Relaxed structures: La5Sn2O12

In La5Sn2O12, every Sn atom was replaced by Si or Pb. Each began in the structure of La5Sn2O12, and the atoms and the lattice relaxed within its symmetry.

La5Sn2O12 (C2/m), relaxed in r2SCAN+rVV10:
{"group": "C2/m", "cell": {"a": 13.061, "b": 6.199, "c": 7.724, "beta": 107.07}, "sites": [["La", "2a", 0, 0, 0], ["La", "4i", 0.1944, 0.5, 0.858], ["La", "4i", 0.1969, 0.5, 0.3381], ["O", "4i", 0.0003, 0, 0.6825], ["O", "4i", 0.0015, 0.5, 0.3205], ["O", "8j", 0.1554, 0.2479, 0.076], ["O", "8j", 0.1632, 0.2651, 0.583], ["Sn", "4h", 0, 0.2434, 0.5]]}

La5Sn2O12 (C2/m), relaxed in HSE06:
{"group": "C2/m", "cell": {"a": 13.079, "b": 6.193, "c": 7.722, "beta": 106.96}, "sites": [["La", "2a", 0, 0, 0], ["La", "4i", 0.1944, 0.5, 0.8562], ["La", "4i", 0.1973, 0.5, 0.3408], ["O", "4i", 0.0013, 0, 0.3188], ["O", "4i", 0.0018, 0.5, 0.3217], ["O", "8j", 0.1555, 0.2478, 0.0749], ["O", "8j", 0.1633, 0.2658, 0.5846], ["Sn", "4h", 0, 0.2431, 0.5]]}

La5Sn2O12 (C2/m), relaxed in HISS:
{"group": "C2/m", "cell": {"a": 13.067, "b": 6.175, "c": 7.701, "beta": 106.88}, "sites": [["La", "2a", 0, 0, 0], ["La", "4i", 0.1935, 0.5, 0.8549], ["La", "4i", 0.1973, 0.5, 0.342], ["O", "4i", 0.0016, 0, 0.3204], ["O", "4i", 0.0019, 0.5, 0.3233], ["O", "8j", 0.1555, 0.2478, 0.0745], ["O", "8j", 0.1624, 0.2653, 0.5847], ["Sn", "4h", 0, 0.2429, 0.5]]}

La5Si2O12 (C2/m), unstable to distortion according to a learned potential, relaxed in r2SCAN+rVV10:
{"group": "C2/m", "cell": {"a": 12.629, "b": 5.79, "c": 7.734, "beta": 107.15}, "sites": [["La", "2a", 0, 0, 0], ["La", "4i", 0.1847, 0.5, 0.8528], ["La", "4i", 0.1957, 0.5, 0.3407], ["O", "4i", 0.0017, 0, 0.6578], ["O", "4i", 0.0021, 0.5, 0.3455], ["O", "8j", 0.144, 0.2526, 0.5693], ["O", "8j", 0.1564, 0.2493, 0.084], ["Si", "4h", 0, 0.2401, 0.5]]}

La5Si2O12 (C2/m), unstable to distortion according to a learned potential, relaxed in HSE06:
{"group": "C2/m", "cell": {"a": 12.589, "b": 5.789, "c": 7.786, "beta": 107.32}, "sites": [["La", "2a", 0, 0, 0], ["La", "4i", 0.1848, 0.5, 0.8538], ["La", "4i", 0.1951, 0.5, 0.3395], ["O", "4i", 0.0011, 0, 0.6549], ["O", "4i", 0.0021, 0.5, 0.3464], ["O", "8j", 0.1445, 0.2547, 0.5704], ["O", "8j", 0.1562, 0.2496, 0.0836], ["Si", "4h", 0, 0.2435, 0.5]]}

La5Si2O12 (C2/m), unstable to distortion according to a learned potential, relaxed in HISS:
{"group": "C2/m", "cell": {"a": 12.581, "b": 5.775, "c": 7.77, "beta": 107.28}, "sites": [["La", "2a", 0, 0, 0], ["La", "4i", 0.1845, 0.5, 0.8536], ["La", "4i", 0.1951, 0.5, 0.3399], ["O", "4i", 0.001, 0, 0.6541], ["O", "4i", 0.0022, 0.5, 0.3472], ["O", "8j", 0.1437, 0.2542, 0.5701], ["O", "8j", 0.1564, 0.2497, 0.084], ["Si", "4h", 0, 0.2442, 0.5]]}

La5Pb2O12 (C2/m), relaxed in r2SCAN+rVV10:
{"group": "C2/m", "cell": {"a": 13.163, "b": 6.33, "c": 7.79, "beta": 107.22}, "sites": [["La", "2a", 0, 0, 0], ["La", "4i", 0.1965, 0.5, 0.3359], ["La", "4i", 0.1967, 0.5, 0.8607], ["O", "4i", 0.0005, 0, 0.3074], ["O", "4i", 0.0015, 0.5, 0.3077], ["O", "8j", 0.1558, 0.248, 0.0745], ["O", "8j", 0.1692, 0.2694, 0.5877], ["Pb", "4h", 0, 0.2441, 0.5]]}

La5Pb2O12 (C2/m), relaxed in HSE06:
{"group": "C2/m", "cell": {"a": 13.175, "b": 6.329, "c": 7.783, "beta": 107.17}, "sites": [["La", "2a", 0, 0, 0], ["La", "4i", 0.1966, 0.5, 0.3376], ["La", "4i", 0.1968, 0.5, 0.8599], ["O", "4i", 0.001, 0, 0.3096], ["O", "4i", 0.0019, 0.5, 0.3112], ["O", "8j", 0.1558, 0.2478, 0.0742], ["O", "8j", 0.1686, 0.2695, 0.5886], ["Pb", "4h", 0, 0.2439, 0.5]]}

La5Pb2O12 (C2/m), relaxed in HISS:
{"group": "C2/m", "cell": {"a": 13.124, "b": 6.321, "c": 7.773, "beta": 107.34}, "sites": [["La", "2a", 0, 0, 0], ["La", "4i", 0.1959, 0.5, 0.3359], ["La", "4i", 0.1962, 0.5, 0.8608], ["O", "4i", 0, 0, 0.3111], ["O", "4i", 0.0016, 0.5, 0.3143], ["O", "8j", 0.1559, 0.2482, 0.0759], ["O", "8j", 0.167, 0.2687, 0.5868], ["Pb", "4h", 0, 0.2432, 0.5]]}
